MgSnBr6 (P312)

MgSnBr6 was built from MgSnF6 (P312) by replacing F by Br.

How was it computed?
We optimised the atoms and lattice with plane-wave HSE06 in VASP, keeping the symmetry. For comparison we relaxed it with r2SCAN (VASP) and the machine-learned potential PET-MAD-S 1.6.

Computing times, on virtual CPUs of a shared Intel Xeon server
Method | k-points | One run
HSE06 (VASP) | 2×2×2 | not given
r2SCAN (VASP) | 5×5×4 | not given
r2SCAN+D3(BJ) (GPAW) | 5×5×4 | 4.6 min on 2 CPUs
MGGAC (VASP) | 5×5×4 | not given
PBE0 (VASP) | 3×3×3 | not given
PET-MAD-S 1.6 | n/a | under 1 s on 1 CPU
One run is the wall time to compute the 8-atom cell from scratch, at fixed geometry with those k-points, plus any analysis of its bands, orbitals and charges, which differs between methods. Semilocal runs correct the energies, forces and stresses of HSE06 (VASP) for a coarse k-mesh, and a single run's time leaves them out.

The formation energy's elemental references include the Br2 molecule. The HSE06 k-mesh is coarse, which can put its gap about 0.1 eV off.

What does the calculation predict?
Property | Method and value
Band gap (eV) | HSE06 gives 1.70, r2SCAN gives 1.03
Formation energy (eV/atom) | HSE06 gives −0.998, r2SCAN gives −1.144, PET-MAD-S 1.6 gives −1.148
Volume per atom (Å³) | HSE06 gives 28.50, r2SCAN gives 28.30, PET-MAD-S 1.6 gives 28.29
Bulk modulus (GPa) | HSE06 gives 28, r2SCAN gives 31, PET-MAD-S 1.6 gives 32

In HSE06 the gap is direct; the valence edge is mainly Br p; the conduction edge is mainly Sn s and Br p. Local-orbital PBEsol+D3(BJ) in the program SIESTA disagrees on the band gap, giving 0.30 eV. PBE0 typically makes a semiconductor's gap 0.5 eV too wide. The hybrid PBE0 in the program VASP disagrees on the band gap, giving 2.37 eV.

What is known of its stability?
At 0 K, PBEsol in the program VASP finds no imaginary vibration at the zone centre.

Where are the atoms?
{"space_group": "P312 (No. 149)", "abc_angstrom": [6.582, 6.582, 6.078], "angles": [90, 90, 120], "sites": [["Br", "6l", 0.0001, 0.3401, 0.2547], ["Mg", "1a", 0, 0, 0], ["Sn", "1d", 0.3333, 0.6667, 0.5]]}